Computed properties of LaY4As5 (R-3m)

This crystal was built from LaY4N5 (R-3m; itself made from YN by substitution) by replacing N by As.

Method
Structure relaxed by PBE in the program Quantum ESPRESSO. Relaxed separately: the machine-learned potential SevenNet-0, r2SCAN (our DFT code) and LDA (our DFT code).

Computing times, on virtual CPUs of a shared Intel Xeon (Granite Rapids) server
Method | k-points | One run
PBE (Quantum ESPRESSO) | 9×9×9 | not given
LDA (our DFT code) | 9×9×9 | 2.4 min on 1 CPU
r2SCAN (our DFT code) | 9×9×9 | 88 s on 2 CPUs
HSEsol (our DFT code) | 5×5×5 | 2.2 min on 8 CPUs
SevenNet-0 | n/a | under 1 s on 1 CPU
One run is the wall time to compute the 10-atom cell from scratch, at fixed geometry with those k-points, plus any analysis of its bands, orbitals and charges, which differs between methods.

The density of states is a broadened average over interpolated bands, and can be 20% or more from the value at the Fermi level itself.

Structure
Trigonal, R-3m (No. 166, hexagonal axes), with a = 4.172 Å, c = 51.115 Å
As 6c (0, 0, 0.2030), 6c (0, 0, 0.3985), 3a (0, 0, 0)
Y 6c (0, 0, 0.3007), 6c (0, 0, 0.0977)
La 3b (0, 0, 1/2)

Properties
Property | Method and value
Formation energy (eV/atom) | PBE gives −1.560, SevenNet-0 gives −1.555, r2SCAN gives −1.832, LDA gives −1.600
Volume per atom (Å³) | PBE gives 25.69, SevenNet-0 gives 25.79, r2SCAN gives 25.68, LDA gives 24.02
Bulk modulus (GPa) | SevenNet-0 gives 71
Density of states at E_F (states/eV per atom) | PBE gives 0.12, r2SCAN gives 0.08, LDA gives 0.13

It has no band gap in PBE, and the states at the Fermi level are mainly As p and Y d.

Stability
At 0 K, SevenNet-0 finds no imaginary vibration in a supercell of 40 atoms.